Crystal record: Mg8Ag2In (Imm2)

The starting structure is a calculated one from the Alexandria database (agm005905605).

How was it computed?
Structure relaxed by r2SCAN in our DFT code. Relaxed separately: PBEsol (our DFT code), the machine-learned potential MACE-MPA-0 and r2SCAN+D3(BJ) (our DFT code).

Computing times, on virtual CPUs of a shared AMD EPYC server
Method | k-points | One run
r2SCAN (our DFT code) | 6×6×6 | 1.7 min on 1 CPU
r2SCAN (VASP) | 6×6×6 | not given
PBEsol (our DFT code) | 6×6×6 | 65 s on 1 CPU
v2-sregTM (VASP) | 6×6×6 | not given
r2SCAN+D3(BJ) (our DFT code) | 6×6×6 | 77 s on 1 CPU
HSE06 (our DFT code) | 6×6×6 | 1.8 min on 8 CPUs
HISS (our DFT code) | 6×6×6 | 80 s on 8 CPUs
MACE-MPA-0 | n/a | under 1 s on 1 CPU
One run is the wall time to compute the 11-atom cell from scratch, at fixed geometry with those k-points, plus any analysis of its bands, orbitals and charges, which differs between methods.

The density of states is a broadened average over interpolated bands, and can be 20% or more from the value at the Fermi level itself.

Where are the atoms?
The crystal is orthorhombic (Imm2). Its primitive cell in POSCAR format:
Mg8Ag2In
1.0
7.4557 -3.4715 -0.1015
7.4557 3.4715 -0.1015
-1.4385 0 4.505
Mg Ag In
8 2 1
Direct
0.0025 0.9975 0
0.7116 0.2884 0.5
0.4674 0.7743 0.6208
0.2257 0.5326 0.3792
0.8524 0.4767 0.1645
0.5233 0.1476 0.8355
0.3479 0.0595 0.2037
0.9405 0.6521 0.7963
0.1041 0.2154 0.6597
0.7846 0.8959 0.3403
0.4224 0.5776 0

What does the calculation predict?
Formation energy (eV/atom): r2SCAN gives −0.096, PBEsol gives −0.105, MACE-MPA-0 gives −0.094, r2SCAN+D3(BJ) gives −0.095
Volume per atom (Å³): r2SCAN gives 21.11, PBEsol gives 20.91, MACE-MPA-0 gives 21.61, r2SCAN+D3(BJ) gives 20.56
Bulk modulus (GPa): PBEsol gives 47
Density of states within 0.4 eV of E_F (states/eV per atom): r2SCAN gives 0.31, PBEsol gives 0.34, r2SCAN+D3(BJ) gives 0.31
Highest phonon at Γ (cm⁻¹): PBEsol gives 284, MACE-MPA-0 gives 250

It has no band gap in r2SCAN. It has none in HSE06 or HISS either.

What is known of its stability?
At 0 K, PBEsol finds no imaginary vibration at the zone centre, though MACE-MPA-0 finds almost no stiffness against one strain.